Relaxed structures: TlNiGaF6

One point defect at a time was put into TlNiGaF6: F vacancy; Ni interstitial; O interstitial. The perfect cell has 27 atoms. Its lattice was held, and the atoms relaxed.

TlNiGaF6 (P312), spin-polarized, relaxed in r2SCAN+rVV10:
{"group": "P312", "cell": {"a": 5.185, "c": 6.025}, "sites": [["F", "6l", 0.3816, 0.0148, 0.6769], ["Ga", "1f", "2/3", "1/3", 0.5], ["Ni", "1d", "1/3", "2/3", 0.5], ["Tl", "1a", 0, 0, 0]]}

A neutral F vacancy in TlNiGaF6 (P312), 27-atom cell, spin-polarized, relaxed in HSE06:
26
Lattice="-2.6308 -4.5567 6.1809 5.2616 0 6.1809 -2.6308 4.5567 6.1809" pbc="T T T"
F -1.099 1.692 4.144
F -0.974 -1.763 4.198
Tl 0.084 0.024 6.209
Tl -2.614 4.518 6.172
F 1.087 1.653 8.136
F -1.595 -2.884 8.187
F 0.905 -1.774 8.218
F 3.278 0.055 8.212
F -1.752 2.862 8.242
F -1.909 0.096 8.285
Ga 0.001 -3.122 9.215
Ga 2.6 1.534 9.232
Ni -2.625 -1.529 9.29
Ni 2.62 -1.53 9.281
Ga -2.61 1.549 9.322
Ni -0.04 3.196 9.269
F 1.559 -2.945 10.306
F 1.957 0.08 10.308
F 1.681 2.852 10.271
F -0.962 -1.959 10.394
F -3.198 0.074 10.385
F -1.071 1.855 10.4
Tl 0.03 -0.007 12.326
F -1.985 0.058 14.242
F 0.955 -1.742 14.375
F 1.071 1.654 14.434

A neutral F vacancy in TlNiGaF6 (P312), 27-atom cell, spin-polarized, relaxed in PBEsol:
26
Lattice="-2.6088 -4.5187 6.0421 5.2177 0 6.0421 -2.6088 4.5187 6.0421" pbc="T T T"
F -1.093 1.683 4.084
F -1.001 -1.749 4.16
Tl 0.091 0.034 6.052
F 1.114 1.63 7.846
F -1.611 -2.889 7.99
F 0.897 -1.741 7.992
F 3.298 0.033 8.012
F -1.841 0.093 8.113
F -1.759 2.897 8.074
Ga 0.004 -3.105 8.981
Ga 2.573 1.53 8.997
Ni -2.592 -1.519 9.099
Ni 2.596 -1.523 9.069
Ga -2.584 1.542 9.142
Ni -0.072 3.217 9.085
F 1.645 2.863 10.035
F 1.552 -2.959 10.076
F 1.907 0.072 10.077
F -0.957 -1.997 10.211
F -3.154 0.054 10.212
F -1.052 1.894 10.235
Tl 0.029 -0.018 12.038
Tl 2.609 4.45 12.061
F -1.979 0.038 13.874
F 0.975 -1.687 14.025
F 1.052 1.616 14.097

A neutral F vacancy in TlNiGaF6 (P312), 27-atom cell, spin-polarized, relaxed in r2SCAN:
26
Lattice="-2.605 -4.512 6.0935 5.21 0 6.0935 -2.605 4.512 6.0935" pbc="T T T"
F -1.085 1.664 4.105
F -0.971 -1.729 4.151
Tl 0.113 0.011 6.111
Tl -2.584 4.478 6.083
F 1.047 1.645 8.015
F -1.604 -2.885 8.071
F 0.87 -1.76 8.098
F 3.243 0.053 8.068
F -1.738 2.863 8.115
F -1.851 0.094 8.165
Ga -0.009 -3.131 9.099
Ni 2.582 -1.522 9.141
Ga 2.569 1.525 9.098
Ni -0.039 3.191 9.136
Ni -2.591 -1.515 9.167
Ga -2.578 1.539 9.192
F 1.667 2.856 10.137
F 1.561 -2.943 10.17
F 1.917 0.077 10.169
F -0.951 -1.952 10.281
F -3.16 0.073 10.265
F -1.046 1.864 10.278
Tl 0.028 -0.008 12.137
F -1.95 0.048 13.992
F 0.945 -1.703 14.16
F 1.056 1.619 14.212

A neutral F vacancy in TlNiGaF6 (P312), 27-atom cell, spin-polarized, relaxed in r2SCAN+rVV10:
26
Lattice="-2.5923 -4.4901 6.0253 5.1847 0 6.0253 -2.5923 4.4901 6.0253" pbc="T T T"
F -0.969 -1.713 4.113
F -1.078 1.652 4.072
Tl 0.117 0.011 6.037
Tl -2.572 4.457 6.012
F 1.03 1.641 7.92
F -1.606 -2.877 7.975
F 0.852 -1.752 8.003
F 3.224 0.051 7.96
F -1.727 2.854 8.014
F -1.823 0.094 8.071
Ga -0.016 -3.132 9.004
Ni 2.564 -1.519 9.034
Ga 2.557 1.519 8.994
Ni -0.035 3.184 9.031
Ni -2.575 -1.507 9.07
Ga -2.561 1.534 9.092
F 1.663 2.852 10.032
F 1.559 -2.939 10.064
F 1.904 0.076 10.062
F -0.948 -1.952 10.19
F -3.138 0.074 10.169
F -1.035 1.869 10.182
Tl 0.024 -0.005 11.992
F -1.942 0.045 13.807
F 0.94 -1.686 13.992
F 1.051 1.601 14.043

A neutral Ni interstitial in TlNiGaF6 (P312), 27-atom cell, spin-polarized, relaxed in HSE06:
28
Lattice="-2.6308 -4.5567 6.1809 5.2616 0 6.1809 -2.6308 4.5567 6.1809" pbc="T T T"
F -0.926 -1.737 4.242
F 1.962 0.095 4.226
F -1.071 1.717 4.16
Tl -0.009 0.022 6.252
Tl -2.554 4.474 6.303
F -1.581 -2.859 8.266
F 0.928 -1.745 8.345
F -1.991 0.107 8.263
F 3.254 0.055 8.298
F 1.04 1.693 8.278
F -1.709 2.829 8.302
Ni -2.633 -1.488 9.303
Ga -2.64 1.541 9.343
Ga 2.602 1.506 9.335
Ni -0.003 3.063 9.343
Ga -0.049 -3.016 9.35
Ni 2.633 -1.496 9.383
F -0.979 -1.725 10.387
F -3.296 0.082 10.365
F 1.971 0.101 10.419
F -1.059 1.703 10.383
F 1.726 2.843 10.351
F 1.5 -2.782 10.529
Ni 1.229 -2.301 12.433
Tl -0.057 0.149 12.383
F 0.948 -1.827 14.337
F -1.96 0.113 14.516
F 1.03 1.702 14.502

A neutral Ni interstitial in TlNiGaF6 (P312), 27-atom cell, spin-polarized, relaxed in PBEsol:
28
Lattice="-2.6088 -4.5187 6.0421 5.2177 0 6.0421 -2.6088 4.5187 6.0421" pbc="T T T"
F -1.054 1.686 4.078
F -0.913 -1.702 4.174
F 1.947 0.08 4.177
Tl -0.006 0.023 6.112
Tl -2.548 4.425 6.177
F -1.593 -2.84 8.048
F -1.954 0.1 8.049
F 3.221 0.074 8.026
F 1.019 1.687 8.047
F 0.91 -1.715 8.146
F -1.686 2.827 8.082
Ga -0.066 -2.99 9.144
Ni -2.615 -1.463 9.105
Ga -2.616 1.529 9.133
Ga 2.572 1.478 9.122
Ni 0.006 3.042 9.133
Ni 2.62 -1.493 9.161
F 1.73 2.842 10.14
F -0.958 -1.726 10.24
F -3.282 0.083 10.181
F 1.938 0.081 10.218
F -1.026 1.685 10.184
F 1.501 -2.772 10.372
Tl -0.073 0.14 12.089
Ni 1.207 -2.289 12.154
F 0.936 -1.793 13.936
F 1.017 1.675 14.127
F -1.914 0.118 14.168

A neutral Ni interstitial in TlNiGaF6 (P312), 27-atom cell, spin-polarized, relaxed in r2SCAN:
28
Lattice="-2.605 -4.512 6.0935 5.21 0 6.0935 -2.605 4.512 6.0935" pbc="T T T"
F -1.047 1.678 4.099
F -0.91 -1.71 4.207
F 1.936 0.089 4.194
Tl -0.006 0.023 6.164
Tl -2.548 4.439 6.22
F -1.576 -2.847 8.13
F -1.959 0.107 8.121
F 1.022 1.673 8.134
F 0.907 -1.705 8.229
F 3.23 0.048 8.15
F -1.698 2.826 8.176
Ga -0.057 -2.983 9.226
Ni -2.611 -1.471 9.162
Ga -2.614 1.525 9.211
Ga 2.575 1.482 9.195
Ni 0.002 3.036 9.211
Ni 2.608 -1.485 9.259
F -3.284 0.076 10.232
F -1.03 1.668 10.245
F 1.732 2.839 10.202
F -0.972 -1.698 10.271
F 1.933 0.099 10.291
F 1.486 -2.75 10.431
Tl -0.058 0.126 12.201
Ni 1.22 -2.277 12.257
F 0.943 -1.81 14.084
F -1.908 0.121 14.312
F 1.006 1.67 14.283

A neutral Ni interstitial in TlNiGaF6 (P312), 27-atom cell, spin-polarized, relaxed in r2SCAN+rVV10:
28
Lattice="-2.5923 -4.4901 6.0253 5.1847 0 6.0253 -2.5923 4.4901 6.0253" pbc="T T T"
F -1.036 1.663 4.075
F -0.907 -1.696 4.169
F 1.923 0.089 4.155
Tl -0.006 0.023 6.095
Tl -2.535 4.41 6.144
F -1.577 -2.838 8.027
F -1.946 0.103 8.021
F 1.015 1.661 8.035
F 0.899 -1.689 8.115
F 3.225 0.051 8.05
F -1.691 2.816 8.072
Ga -0.056 -2.969 9.114
Ni -2.598 -1.464 9.067
Ni 2.594 -1.478 9.148
Ga -2.603 1.517 9.108
Ga 2.563 1.476 9.101
Ni 0.002 3.021 9.108
F -3.273 0.076 10.134
F -1.022 1.658 10.143
F 1.722 2.831 10.107
F -0.958 -1.683 10.165
F 1.916 0.093 10.188
F 1.492 -2.754 10.302
Ni 1.217 -2.264 12.12
Tl -0.064 0.13 12.071
F 0.93 -1.781 13.938
F -1.895 0.116 14.134
F 0.999 1.658 14.107

A neutral O interstitial in TlNiGaF6 (P312), 27-atom cell, spin-polarized, relaxed in HSE06:
28
Lattice="-2.6308 -4.5567 6.1809 5.2616 0 6.1809 -2.6308 4.5567 6.1809" pbc="T T T"
F -0.936 -1.758 4.196
F 1.982 0.076 4.194
F -1.083 1.714 4.223
Tl -0.009 0.013 6.223
Tl -2.595 4.52 6.218
F -1.704 2.809 8.232
F -1.574 -2.868 8.265
F 0.927 -1.753 8.259
F -1.96 0.093 8.259
F 3.276 0.065 8.288
F 1.034 1.657 8.27
Ga -0.005 -3.03 9.327
Ni -2.622 -1.509 9.313
Ni 2.62 -1.526 9.333
Ga -2.639 1.534 9.294
Ga 2.607 1.494 9.339
Ni -0.005 3.055 9.295
F 1.583 -2.903 10.362
F -0.928 -1.748 10.387
F -3.261 0.088 10.373
F 1.97 0.065 10.407
F -1.074 1.731 10.364
F 1.69 2.806 10.371
Tl -0.131 0.215 12.349
F 1.179 -2.16 13.153
F -2.009 0.085 14.42
F 1.056 1.704 14.422
O 0.917 -1.653 14.459

A neutral O interstitial in TlNiGaF6 (P312), 27-atom cell, spin-polarized, relaxed in PBEsol:
28
Lattice="-2.6088 -4.5187 6.0421 5.2177 0 6.0421 -2.6088 4.5187 6.0421" pbc="T T T"
Tl 0.011 -0.006 0.048
F -0.933 -1.734 4.143
F 1.947 0.065 4.13
F -1.038 1.683 4.167
Tl 0 0.01 6.088
F -1.588 -2.844 8.048
F -1.944 0.07 8.042
F 1.027 1.661 8.046
F -1.683 2.801 8.021
F 0.92 -1.71 8.053
F 3.271 0.046 8.081
Ga -0.013 -2.995 9.122
Ni -2.64 -1.503 9.085
Ni 2.599 -1.51 9.13
Ga -2.615 1.519 9.09
Ga 2.596 1.489 9.128
Ni -0.002 3.034 9.088
F 1.58 -2.878 10.161
F -0.95 -1.707 10.174
F -3.238 0.063 10.175
F 1.943 0.06 10.201
F -1.041 1.709 10.156
F 1.678 2.811 10.166
Tl -0.11 0.17 12.082
F 1.143 -2.18 12.755
O 0.969 -1.615 14.148
F -1.985 0.082 14.071
F 1.025 1.682 14.081

A neutral O interstitial in TlNiGaF6 (P312), 27-atom cell, spin-polarized, relaxed in r2SCAN:
28
Lattice="-2.605 -4.512 6.0935 5.21 0 6.0935 -2.605 4.512 6.0935" pbc="T T T"
F -0.922 -1.727 4.158
F 1.945 0.07 4.153
F -1.056 1.68 4.183
Tl -0.005 0.007 6.135
Tl -2.575 4.485 6.135
F -1.574 -2.851 8.132
F 0.911 -1.715 8.134
F -1.929 0.084 8.124
F 1.021 1.634 8.131
F -1.69 2.795 8.097
F 3.265 0.058 8.157
Ga -0.009 -2.996 9.201
Ni -2.612 -1.496 9.174
Ni 2.594 -1.51 9.207
Ga -2.613 1.518 9.163
Ga 2.585 1.48 9.206
Ni -0.003 3.026 9.161
F 1.573 -2.882 10.241
F -3.243 0.082 10.244
F -1.05 1.704 10.228
F 1.683 2.801 10.235
F -0.926 -1.714 10.26
F 1.936 0.063 10.279
Tl -0.126 0.198 12.181
F 1.17 -2.158 12.913
F -1.976 0.087 14.203
F 1.031 1.676 14.206
O 0.917 -1.612 14.251

A neutral O interstitial in TlNiGaF6 (P312), 27-atom cell, spin-polarized, relaxed in r2SCAN+rVV10:
28
Lattice="-2.5923 -4.4901 6.0253 5.1847 0 6.0253 -2.5923 4.4901 6.0253" pbc="T T T"
F -0.916 -1.714 4.124
F 1.931 0.067 4.119
F -1.047 1.67 4.152
Tl -0.004 0.004 6.066
Tl -2.562 4.461 6.066
F -1.573 -2.84 8.031
F 0.903 -1.699 8.034
F -1.916 0.08 8.023
F 1.014 1.622 8.028
F -1.682 2.785 7.992
F 3.258 0.057 8.057
Ga -0.011 -2.981 9.1
Ni -2.601 -1.488 9.075
Ni 2.581 -1.502 9.105
Ga -2.6 1.511 9.06
Ga 2.574 1.473 9.104
Ni -0.002 3.012 9.056
F 1.571 -2.876 10.136
F -3.231 0.082 10.144
F -1.042 1.696 10.123
F 1.675 2.793 10.132
F -0.921 -1.701 10.161
F 1.923 0.061 10.179
Tl -0.126 0.197 12.048
F 1.167 -2.15 12.747
F -1.964 0.087 14.031
F 1.022 1.665 14.035
O 0.909 -1.597 14.083
